Mg4ZnSe5 (C2/m)

This crystal was derived from Mg4ZnO5 (C2/m; itself made from MgO by substitution) by replacing O by Se.

Method
Structure relaxed by PBE in the program VASP. Also run on that structure: r2SCAN (VASP). Relaxed separately: the machine-learned potential MACE-MPA-0.

Computing times, on virtual CPUs of a shared server
Method | k-points | One run
PBE (VASP) | 7×7×7 | 6.1 min on 1 CPU
r2SCAN (VASP) | 7×7×7 | 6.2 min on 6 CPUs
MACE-MPA-0 | n/a | under 1 s on 1 CPU
One run is the wall time to compute the 10-atom cell from scratch, at fixed geometry with those k-points, plus any analysis of its bands, orbitals and charges, which differs between methods.

Structure
Monoclinic, C2/m (No. 12), with a = 12.849 Å, b = 3.876 Å, c = 9.492 Å, β = 119.4°
Se 4i (0.6984, 0, 0.297), 4i (0.9023, 0, 0.097), 2d (0, 1/2, 1/2)
Mg 4i (0.1001, 0, 0.399), 4i (0.2998, 0, 0.199)
Zn 2b (0, 1/2, 0)

Mg has 6 Se at 2.73 to 2.77 Å; Zn has 6 Se at 2.70 to 2.72 Å.

Stability
At 0 K, PBE finds no imaginary vibration at the zone centre.

Properties
Property | PBE | MACE-MPA-0 | r2SCAN
Band gap (eV) | 1.01 | n/a | 1.56
Formation energy (eV/atom) | −1.062 | −1.075 | n/a
Volume per atom (Å³) | 20.58 | 20.54 | n/a
Bulk modulus (GPa) | 63 | 63 | n/a
Harmonic-mean electron mass (m_e) | 0.285 | n/a | 0.311
Harmonic-mean hole mass (m_e) | 0.53 | n/a | 0.55
Shear modulus (GPa) | 39 | 40 | n/a
Debye temperature from elasticity (K) | 357 | 357 | n/a
Highest TO phonon at Γ (cm⁻¹) | 262 | 255 | n/a

In PBE the gap is indirect; the valence edge is mainly Se p; the conduction edge is mainly Zn s and Mg s.